Relaxed structures: K2SnO3

One point defect at a time was put into K2SnO3: O vacancy (next to 1 Sn); K vacancy; Sn vacancy. The perfect cell has 24 atoms. Its lattice was held, and the atoms relaxed.

K2SnO3 (Pnma), relaxed in PBEsol (VASP):
{"group": "Pnma", "cell": {"a": 5.768, "b": 10.358, "c": 6.989}, "sites": [["K", "8d", 0.2332, 0.5877, 0.8859], ["O", "4c", 0.151, 0.25, 0.111], ["O", "8d", 0.0083, 0.6198, 0.2765], ["Sn", "4c", 0.2297, 0.25, 0.8411]]}

K2SnO3 (Pnma), relaxed in LDA (SIESTA):
{"group": "Pnma", "cell": {"a": 5.745, "b": 10.203, "c": 6.752}, "sites": [["K", "8d", 0.2298, 0.5861, 0.8899], ["O", "4c", 0.1372, 0.25, 0.1225], ["O", "8d", 0.0076, 0.6172, 0.2791], ["Sn", "4c", 0.2298, 0.25, 0.8462]]}

A neutral O vacancy (next to 1 Sn) in K2SnO3 (Pnma), 24-atom cell, relaxed in PBEsol (VASP):
23
Lattice="-5.768 0 0 0 0 -6.9892 0 -10.3577 0" pbc="T T T"
K -1.363 -4.276 -6.194
O -4.881 -2.589 -6.232
K -1.363 -0.903 -6.194
Sn -1.357 -7.768 -5.914
O -2.843 -9.113 -5.379
O -2.843 -6.423 -5.379
O -5.719 -9.119 -5.179
O -5.719 -6.418 -5.179
Sn -4.238 -7.768 -4.378
K -4.228 -4.277 -4.319
O -2.002 -2.589 -4.272
K -4.228 -0.902 -4.319
K -1.436 -9.524 -2.804
K -1.436 -6.012 -2.804
Sn -1.553 -2.589 -2.387
O -0.037 -3.938 -1.943
O -0.037 -1.241 -1.943
O -2.926 -3.945 -1.573
O -2.926 -1.234 -1.573
Sn -4.434 -2.589 -1.13
O -1.039 -7.768 -0.871
K -4.427 -9.498 -0.593
K -4.427 -6.039 -0.593

A neutral O vacancy (next to 1 Sn) in K2SnO3 (Pnma), 24-atom cell, relaxed in LDA (SIESTA):
23
Lattice="-5.745 0 0 0 0 -6.7519 0 -10.2031 0" pbc="T T T"
K -1.337 -4.228 -6.009
K -1.337 -0.874 -6.009
O -4.946 -2.551 -5.94
Sn -1.338 -7.652 -5.731
O -2.824 -9.003 -5.207
O -2.824 -6.301 -5.207
O -5.691 -9.011 -4.969
O -5.691 -6.294 -4.969
Sn -4.208 -7.652 -4.168
O -2.074 -2.551 -4.198
K -4.191 -4.229 -4.144
K -4.191 -0.873 -4.144
K -1.447 -9.399 -2.736
K -1.447 -5.905 -2.736
Sn -1.549 -2.551 -2.334
O -0.034 -3.906 -1.889
O -0.034 -1.195 -1.889
O -2.914 -3.914 -1.499
O -2.914 -1.187 -1.499
Sn -4.417 -2.551 -1.052
O -0.923 -7.652 -0.91
K -4.434 -9.349 -0.579
K -4.434 -5.956 -0.579

A neutral K vacancy in K2SnO3 (Pnma), 24-atom cell, spin-polarized, relaxed in PBEsol (VASP):
23
Lattice="-5.768 0 0 0 0 -6.9892 0 -10.3577 0" pbc="T T T"
K -1.376 -4.327 -6.303
O -4.843 -2.624 -6.239
K -1.27 -0.839 -6.248
Sn -1.322 -7.773 -5.801
O -2.858 -6.422 -5.437
O -2.723 -9.114 -5.153
O -5.681 -9.11 -5.067
O -5.731 -6.411 -5.049
Sn -4.21 -7.772 -4.631
K -4.271 -4.302 -4.264
O -1.946 -2.662 -4.347
K -4.191 -0.864 -4.324
O -3.807 -7.558 -2.732
K -1.542 -6.041 -2.743
K -1.591 -9.46 -2.471
Sn -1.549 -2.643 -2.426
O -5.764 -1.32 -2.104
O -0.104 -3.983 -1.83
O -3.008 -3.979 -1.717
O -2.846 -1.312 -1.541
Sn -4.432 -2.579 -1.164
O -1.066 -7.588 -0.739
K -4.43 -6.16 -0.743

A neutral K vacancy in K2SnO3 (Pnma), 24-atom cell, spin-polarized, relaxed in LDA (SIESTA):
23
Lattice="-5.745 0 0 0 0 -6.7519 0 -10.2031 0" pbc="T T T"
K -1.333 -4.294 -6.118
K -1.26 -0.829 -6.069
O -4.917 -2.6 -5.943
Sn -1.312 -7.67 -5.64
O -2.825 -6.309 -5.231
O -2.729 -9.023 -5.025
O -5.682 -6.301 -4.887
O -5.698 -9.005 -4.802
Sn -4.188 -7.676 -4.433
O -2.027 -2.628 -4.283
K -4.218 -4.264 -4.092
K -4.17 -0.857 -4.141
K -1.551 -5.92 -2.699
O -3.71 -7.473 -2.545
K -1.581 -9.322 -2.446
Sn -1.552 -2.593 -2.38
O -0.04 -1.253 -1.988
O -0.069 -3.937 -1.848
O -2.966 -3.933 -1.583
O -2.875 -1.248 -1.531
Sn -4.425 -2.526 -1.086
O -0.984 -7.458 -0.802
K -4.424 -6.009 -0.682

A neutral Sn vacancy in K2SnO3 (Pnma), 24-atom cell, spin-polarized, relaxed in PBEsol (VASP):
23
Lattice="-5.768 0 0 0 0 -6.9892 0 -10.3577 0" pbc="T T T"
K -1.4 -4.386 -6.519
K -1.4 -0.793 -6.519
O -4.534 -2.589 -6.088
Sn -1.294 -7.768 -5.78
O -3.159 -2.589 -5.588
O -2.794 -9.121 -5.326
O -2.794 -6.416 -5.326
O -5.682 -9.116 -4.991
O -5.682 -6.42 -4.991
Sn -4.171 -7.768 -4.519
K -4.222 -4.426 -4.07
K -4.222 -0.753 -4.07
K -1.478 -9.521 -2.632
O -3.717 -7.768 -2.644
K -1.478 -6.015 -2.632
O -5.551 -4.1 -1.69
O -5.551 -1.079 -1.69
O -3.065 -4.113 -1.603
O -3.065 -1.066 -1.603
Sn -4.306 -2.589 -1.186
K -4.358 -9.329 -0.663
O -0.914 -7.768 -0.693
K -4.358 -6.208 -0.663

A neutral Sn vacancy in K2SnO3 (Pnma), 24-atom cell, spin-polarized, relaxed in LDA (SIESTA):
23
Lattice="-5.745 0 0 0 0 -6.7519 0 -10.2031 0" pbc="T T T"
K -1.394 -4.301 -6.279
K -1.394 -0.801 -6.279
O -4.519 -2.551 -5.814
Sn -1.294 -7.652 -5.633
O -3.143 -2.551 -5.364
O -2.788 -9.012 -5.174
O -2.788 -6.293 -5.174
O -5.668 -9.005 -4.818
O -5.668 -6.299 -4.818
Sn -4.158 -7.652 -4.34
K -4.198 -4.382 -3.93
K -4.198 -0.72 -3.93
K -1.492 -9.4 -2.58
K -1.492 -5.905 -2.58
O -3.608 -7.652 -2.493
O -5.559 -4.057 -1.644
O -5.559 -1.044 -1.644
O -3.045 -4.076 -1.54
O -3.045 -1.026 -1.54
Sn -4.297 -2.551 -1.15
O -0.834 -7.652 -0.763
K -4.368 -9.203 -0.618
K -4.368 -6.102 -0.618
